Relaxed structures: LaNiO3

One point defect at a time was put into LaNiO3: O vacancy (5-fold site); La vacancy; Li interstitial. The perfect cell has 40 atoms. Its lattice was held, and the atoms relaxed.

LaNiO3 (Imma), spin-polarized, relaxed in r2SCAN:
{"group": "Imma", "cell": {"a": 5.386, "b": 7.633, "c": 5.479}, "sites": [["La", "4e", 0, 0.25, 0.5028], ["Ni", "4a", 0, 0, 0], ["O", "4e", 0, 0.25, 0.0615], ["O", "8g", 0.25, 0.0335, 0.75]]}

LaNiO3 (Imma), spin-polarized, relaxed in PBEsol (doubtful):
{"group": "Imma", "cell": {"a": 5.34, "b": 7.514, "c": 5.451}, "sites": [["La", "4e", 0, 0.25, 0.5018], ["Ni", "4a", 0, 0, 0], ["O", "4e", 0, 0.25, 0.0586], ["O", "8g", 0.25, 0.0308, 0.75]]}

A neutral O vacancy (5-fold site) in LaNiO3 (Imma), 40-atom cell, spin-polarized, relaxed in r2SCAN:
{"group": "Fmm2", "cell": {"a": 10.773, "b": 15.267, "c": 10.957}, "sites": [["La", "4a", 0, 0, 0.1186], ["La", "4a", 0, 0, 0.6238], ["La", "8b", 0.25, 0.25, 0.375], ["La", "8c", 0, 0.2452, 0.1303], ["La", "8d", 0.2415, 0, 0.8741], ["Ni", "8c", 0, 0.1257, 0.8747], ["Ni", "8c", 0, 0.1273, 0.3776], ["Ni", "16e", 0.2476, 0.124, 0.6239], ["O", "4a", 0, 0, 0.8452], ["O", "8b", 0.25, 0.25, 0.0947], ["O", "8c", 0, 0.2477, 0.9096], ["O", "8d", 0.2464, 0, 0.6545], ["O", "16e", 0.121, 0.1324, 0.2536], ["O", "16e", 0.1212, 0.1073, 0.9973], ["O", "16e", 0.122, 0.1444, 0.754], ["O", "16e", 0.1221, 0.1026, 0.4927]]}

A neutral O vacancy (5-fold site) in LaNiO3 (Imma), 40-atom cell, spin-polarized, relaxed in PBEsol (doubtful):
{"group": "Fmm2", "cell": {"a": 10.68, "b": 15.029, "c": 10.902}, "sites": [["La", "4a", 0, 0, 0.1258], ["La", "4a", 0, 0, 0.6254], ["La", "8b", 0.25, 0.25, 0.3732], ["La", "8c", 0, 0.246, 0.1274], ["La", "8d", 0.2413, 0, 0.8761], ["Ni", "8c", 0, 0.1244, 0.3772], ["Ni", "8c", 0, 0.1255, 0.8758], ["Ni", "16e", 0.2487, 0.1242, 0.6244], ["O", "4a", 0, 0, 0.8459], ["O", "8b", 0.25, 0.25, 0.0956], ["O", "8c", 0, 0.2472, 0.9032], ["O", "8d", 0.2482, 0, 0.6551], ["O", "16e", 0.1221, 0.1323, 0.2512], ["O", "16e", 0.1233, 0.1093, 0.0024], ["O", "16e", 0.1249, 0.1041, 0.4952], ["O", "16e", 0.125, 0.1423, 0.7495]]}

A neutral La vacancy in LaNiO3 (Imma), 40-atom cell, spin-polarized, relaxed in r2SCAN:
{"group": "Fmm2", "cell": {"a": 10.773, "b": 15.267, "c": 10.957}, "sites": [["La", "4a", 0, 0, 0.8708], ["La", "8b", 0.25, 0.25, 0.1279], ["La", "8c", 0, 0.2481, 0.3756], ["La", "8d", 0.2487, 0, 0.6264], ["Ni", "8c", 0, 0.1224, 0.1285], ["Ni", "8c", 0, 0.1236, 0.6202], ["Ni", "16e", 0.2458, 0.1225, 0.3761], ["O", "4a", 0, 0, 0.0965], ["O", "4a", 0, 0, 0.6254], ["O", "8b", 0.25, 0.25, 0.3553], ["O", "8c", 0, 0.2489, 0.1492], ["O", "8d", 0.2363, 0, 0.9016], ["O", "16e", 0.1221, 0.1382, 0.9966], ["O", "16e", 0.1247, 0.1151, 0.7511], ["O", "16e", 0.1294, 0.1419, 0.5049], ["O", "16e", 0.137, 0.1203, 0.2373]]}

A neutral La vacancy in LaNiO3 (Imma), 40-atom cell, spin-polarized, relaxed in PBEsol (doubtful):
{"group": "Fmm2", "cell": {"a": 10.68, "b": 15.029, "c": 10.902}, "sites": [["La", "4a", 0, 0, 0.8717], ["La", "8b", 0.25, 0.25, 0.1282], ["La", "8c", 0, 0.2496, 0.8745], ["La", "8d", 0.2486, 0, 0.6263], ["Ni", "8c", 0, 0.1219, 0.1299], ["Ni", "8c", 0, 0.123, 0.6182], ["Ni", "16e", 0.2436, 0.1219, 0.3761], ["O", "4a", 0, 0, 0.0973], ["O", "4a", 0, 0, 0.6285], ["O", "8b", 0.25, 0.25, 0.3553], ["O", "8c", 0, 0.2495, 0.1494], ["O", "8d", 0.236, 0, 0.9018], ["O", "16e", 0.1215, 0.1372, 0.9956], ["O", "16e", 0.1243, 0.1165, 0.7516], ["O", "16e", 0.1295, 0.1417, 0.5052], ["O", "16e", 0.1378, 0.1208, 0.2366]]}

A neutral Li interstitial in LaNiO3 (Imma), 40-atom cell, spin-polarized, relaxed in r2SCAN:
41
Lattice="-5.3863 0 5.4787 -5.3863 0 -5.4787 -5.3863 -7.6333 0" pbc="T T T"
O -9.274 -4.02 -4.208
O -11.999 -7.287 -3.889
O -8.012 -1.874 -3.067
Ni -8.005 -3.757 -2.77
La -10.542 -5.725 -2.749
O -8.001 -5.725 -2.659
La -5.433 -1.867 -2.691
Ni -8.047 -0.027 -2.632
O -9.457 -3.664 -1.453
O -4.115 -3.485 -1.474
O -9.501 -0.332 -1.474
O -4.071 -0.152 -1.453
O -6.8 -3.597 -1.242
O -6.813 -0.307 -1.205
O -1.414 -0.219 -1.242
La -8.023 -5.725 -0.426
O -10.745 -5.725 -0.322
O -5.394 -5.725 -0.326
Ni -16.118 -7.627 0.029
Ni -10.703 -7.629 0.047
Ni -10.703 -3.821 0.047
Ni -5.346 -3.823 0.029
La -8.129 -1.947 0.015
La -2.743 -1.87 0.015
La -13.27 -5.725 0.169
O -10.687 -1.91 0.38
O -5.301 -1.907 0.38
O -14.66 -7.43 1.27
O -9.17 -7.26 1.301
O -9.17 -4.19 1.301
O -11.89 -7.444 1.521
O -11.89 -4.006 1.521
O -6.613 -4.163 1.59
Li -7.649 -5.725 1.785
O -8.012 -1.942 2.412
La -10.589 -5.725 2.744
Ni -8.005 -0.06 2.709
Ni -8.047 -3.79 2.847
La -5.433 -1.95 2.788
O -8.138 -5.725 3.359
O -6.813 -3.509 4.274

A neutral Li interstitial in LaNiO3 (Imma), 40-atom cell, spin-polarized, relaxed in PBEsol (doubtful):
41
Lattice="-5.3398 0 5.4509 -5.3398 0 -5.4509 -5.3398 -7.5143 0" pbc="T T T"
O -9.251 -3.927 -4.12
O -7.949 -1.844 -3.025
Ni -7.937 -3.701 -2.754
La -10.526 -5.636 -2.738
O -7.945 -5.636 -2.708
La -5.347 -1.845 -2.675
Ni -7.969 -0.027 -2.607
O -9.324 -3.629 -1.402
O -4.045 -3.431 -1.383
O -9.384 -0.326 -1.383
O -3.985 -0.128 -1.402
O -6.691 -3.579 -1.283
O -6.677 -0.299 -1.229
La -7.957 -5.636 -0.472
O -10.658 -5.636 -0.321
O -5.28 -5.636 -0.313
Ni -15.973 -7.511 0.035
Ni -10.607 -7.508 0.048
Ni -10.607 -3.764 0.048
Ni -5.294 -3.76 0.035
La -8.015 -1.935 0.031
La -2.675 -1.822 0.031
La -13.201 -5.636 0.18
O -10.608 -1.884 0.372
O -5.268 -1.874 0.372
O -14.59 -7.345 1.33
O -9.142 -7.158 1.314
O -9.142 -4.114 1.314
O -11.823 -7.342 1.486
O -6.599 -7.184 1.481
O -6.599 -4.088 1.481
O -11.823 -3.93 1.486
Li -7.725 -5.636 1.729
O -7.949 -1.913 2.426
La -10.523 -5.636 2.737
Ni -7.937 -0.056 2.697
Ni -7.969 -3.73 2.844
La -5.347 -1.912 2.776
O -8.036 -5.636 3.342
O -6.677 -3.459 4.222
O -6.691 -0.178 4.168
